Relaxed structures: InAl5N6

The amount of Ge in InAl5N6 was varied, by putting it in place of one Al atom (site 1 of 5) in cells of 36 and 12 atoms. In each cell the atoms and the lattice relaxed.

Ge substituting for Al (site 1 of 5) in InAl5N6 (P3m1), 6.67% Ge, spin-polarized, relaxed in PBEsol (VASP):
{"group": "P31m", "cell": {"a": 5.492, "c": 15.681}, "sites": [["Al", "1a", 0, 0, 0.5016], ["Al", "1a", 0, 0, 0.8182], ["Al", "2b", "1/3", "2/3", 0.1834], ["Al", "2b", "1/3", "2/3", 0.5014], ["Al", "2b", "1/3", "2/3", 0.8182], ["Al", "3c", 0, 0.6628, 0.343], ["Al", "3c", 0, 0.6667, 0.66], ["Ge", "1a", 0, 0, 0.1829], ["In", "3c", 0, 0.6666, 0.9991], ["N", "1a", 0, 0, 0.3051], ["N", "1a", 0, 0, 0.6217], ["N", "1a", 0, 0, 0.9376], ["N", "2b", "1/3", "2/3", 0.3048], ["N", "2b", "1/3", "2/3", 0.6216], ["N", "2b", "1/3", "2/3", 0.9375], ["N", "3c", 0, 0.6667, 0.7801], ["N", "3c", 0, 0.6671, 0.4631], ["N", "3c", 0, 0.6697, 0.1477]]}

Ge substituting for Al (site 1 of 5) in InAl5N6 (P3m1), 20% Ge, spin-polarized, relaxed in PBEsol (VASP):
12
Lattice="1.596 -2.7644 0 -3.1921 0 0 0 0 -15.8963" pbc="T T T"
N -1.596 -0.921 -13.509
Ge 0 -1.843 -12.946
N 0 -1.843 -10.981
Al -1.596 -0.921 -10.383
N -1.596 -0.921 -8.507
Al 0 -1.843 -7.897
N 0 -1.843 -6.022
Al -1.596 -0.921 -5.413
N -1.596 -0.921 -3.537
Al 0 -1.843 -2.934
N 0 -1.843 -1.073
In -1.596 -0.921 -0.095
